Crystal record: In3GaAl4SbAs7 (Pm)

In3GaAl4SbAs7 was built from In3GaAl4Sb8 (Pm; itself made from InSb by substitution) by replacing 87.5% of the Sb by As in an ordered pattern.

How was it computed?
HSE06: hybrid DFT (VASP), gave the structure
G0W0@r2SCAN: many-body GW (VASP), at the HSE06 geometry

Computing times, on virtual CPUs of a shared Intel Xeon server
Method | k-points | One run
HSE06 (VASP) | 2×4×2 | not given
r2SCAN (VASP) | 3×5×2 | not given
rSCAN (GPAW) | 3×5×2 | 8.6 min on 4 CPUs
r2SCAN50 (VASP) | 2×3×1 | not given
G0W0@r2SCAN (VASP) | 2×4×1 | not given
evGW0@r2SCAN (VASP) | 2×3×1 | not given
One run is the wall time to compute the 16-atom cell from scratch, at fixed geometry with those k-points, plus any analysis of its bands, orbitals and charges, which differs between methods. Semilocal runs correct the energies, forces and stresses of HSE06 (VASP) for a coarse k-mesh, and a single run's time leaves them out.

The G0W0@r2SCAN gap is rough, as its basis and k-mesh aren't fully converged. Spin-orbit coupling is left out of the properties listed below, though the crystal holds Sb. The HSE06 k-mesh is coarse, which can put its gap about 0.05 eV off.

Where are the atoms?
The crystal is monoclinic (Pm). Its primitive cell in POSCAR format:
In3GaAl4SbAs7
1.0
7.23 0 -0.006
0 4.1587 0
-2.4213 0 13.6284
Al Ga In Sb As
4 1 3 1 7
Direct
0.9978 0 0.9888
0.2477 0 0.7504
0.4994 0.5 0.9993
0.9979 0.5 0.5
0.7422 0 0.2518
0.5018 0 0.5034
0.2659 0.5 0.2543
0.7527 0.5 0.7519
0.0483 0 0.1792
0.8221 0 0.4363
0.5494 0 0.6934
0.3133 0 0.9356
0.5752 0.5 0.1846
0.3 0.5 0.4432
0.0734 0.5 0.6846
0.8127 0.5 0.943

What is known of its stability?
At 0 K, the machine-learned potential MACE-MPA-0 finds no imaginary vibration in a supercell of 32 atoms. Its HSE06 energy of mixing from In3GaAl4Sb8 and In3GaAl4As8 in the Pm structure is +24 meV/atom.

What does the calculation predict?
Method | Band gap (eV) | Formation energy (eV/atom) | Volume per atom (Å³)
HSE06 | 0.71 | −0.438 | 25.61
G0W0@r2SCAN | 0.91 | n/a | n/a

In HSE06 the valence edge is mainly Sb p; the conduction edge is mainly As s and Al s. The self-consistent evGW0@r2SCAN in the program VASP gives a band gap of 0.92 eV. r2SCAN50 typically makes a semiconductor's gap 2.2 eV too wide. The hybrid r2SCAN50 in the program VASP disagrees on the band gap, giving 2.97 eV. Local-orbital LDA in the program GPAW disagrees on the band gap, giving 0.00 eV.